Relaxed structures: Ba4RhO

One point defect at a time was put into Ba4RhO: Rh vacancy; Rh interstitial. The perfect cell has 24 atoms. Its lattice was held, and the atoms relaxed.

Ba4RhO (P2/m), relaxed in r2SCAN:
{"group": "P2/m", "cell": {"a": 7.307, "b": 4.293, "c": 7.493, "beta": 94.96}, "sites": [["Ba", "2m", 0.36, 0, 0.1986], ["Ba", "2n", 0.1807, 0.5, 0.7841], ["O", "1e", 0.5, 0.5, 0], ["Rh", "1a", 0, 0, 0]]}

Ba4RhO (P2/m), relaxed in PBEsol:
{"group": "P2/m", "cell": {"a": 7.23, "b": 4.197, "c": 7.237, "beta": 94.13}, "sites": [["Ba", "2m", 0.3583, 0, 0.2031], ["Ba", "2n", 0.1839, 0.5, 0.7801], ["O", "1e", 0.5, 0.5, 0], ["Rh", "1a", 0, 0, 0]]}

A neutral Rh vacancy in Ba4RhO (P2/m), 24-atom cell, relaxed in r2SCAN:
{"group": "C2/m", "cell": {"a": 14.613, "b": 17.17, "c": 10.003, "beta": 131.73}, "sites": [["Ba", "4i", 0.0763, 0.5, 0.7961], ["Ba", "4i", 0.0799, 0, 0.7979], ["Ba", "8j", 0.0752, 0.2403, 0.7943], ["Ba", "8j", 0.1963, 0.3744, 0.2146], ["Ba", "8j", 0.2064, 0.1261, 0.2223], ["O", "8j", 0.2359, 0.1149, 0.9873], ["Rh", "2b", 0, 0.5, 0], ["Rh", "4g", 0, 0.2396, 0]]}

A neutral Rh vacancy in Ba4RhO (P2/m), 24-atom cell, relaxed in PBEsol:
{"group": "C2/m", "cell": {"a": 14.459, "b": 16.787, "c": 9.854, "beta": 132.91}, "sites": [["Ba", "4i", 0.0731, 0.5, 0.7911], ["Ba", "4i", 0.0755, 0, 0.7936], ["Ba", "8j", 0.0732, 0.2407, 0.7908], ["Ba", "8j", 0.1991, 0.374, 0.2174], ["Ba", "8j", 0.2095, 0.1259, 0.2258], ["O", "8j", 0.2354, 0.1145, 0.9872], ["Rh", "2b", 0, 0.5, 0], ["Rh", "4g", 0, 0.2389, 0]]}

A neutral Rh interstitial in Ba4RhO (P2/m), 24-atom cell, relaxed in r2SCAN:
25
Lattice="-6.9113 0 -7.2316 8.0744 0 -7.3353 0.5816 -8.585 -7.2835" pbc="T T T"
O 1.46 -6.616 -18.22
Ba 3.089 -6.38 -15.871
Rh 1.174 -4.294 -14.575
Ba 6.748 -6.378 -13.337
Ba -0.745 -2.207 -13.285
Ba -0.303 -6.446 -13.094
Ba 2.283 0 -12.094
Ba 2.487 -4.056 -12.002
Ba -5.006 -4.529 -11.95
O 0.878 -5.738 -10.934
O 0.879 -1.969 -10.937
Ba 6.766 -4.531 -9.922
Ba -0.727 -4.054 -9.87
Ba -0.525 0 -9.778
Ba 2.06 -6.447 -8.776
Ba -5.433 -2.138 -8.725
Ba 2.507 -2.205 -8.588
Rh 7.521 0 -7.488
Rh 0.593 -4.291 -7.292
Rh 4.336 0 -7.322
Rh 1.145 0 -7.154
Ba -0.884 -2.139 -5.811
Ba 2.587 0 -4.882
O 0.296 -2.847 -3.651
Ba -1.985 0 -2.43

A neutral Rh interstitial in Ba4RhO (P2/m), 24-atom cell, relaxed in PBEsol:
25
Lattice="-6.721 0 -7.2068 7.7529 0 -7.2154 0.516 -8.3934 -7.2111" pbc="T T T"
O 1.296 -6.443 -18.039
Ba 2.909 -6.222 -15.737
Rh 1.042 -4.199 -14.431
Ba 6.408 -6.219 -13.133
Ba -0.829 -2.175 -13.129
Ba -0.41 -6.317 -12.974
Ba 2.159 0 -11.982
Ba -4.872 -4.4 -11.883
Ba 2.365 -3.993 -11.887
O 0.778 -5.665 -10.825
O 0.78 -1.95 -10.828
Ba 6.434 -4.402 -9.771
Ba -0.803 -3.992 -9.766
Ba -0.598 0 -9.674
Ba 1.971 -6.317 -8.679
Ba -5.266 -2.077 -8.675
Ba 2.393 -2.171 -8.526
Rh 7.228 0 -7.341
Rh 0.526 -4.194 -7.22
Rh 4.146 0 -7.225
Rh 1.05 0 -7.108
Ba -0.926 -2.076 -5.763
Ba 2.432 0 -4.788
O 0.262 -2.728 -3.614
Ba -1.894 0 -2.451
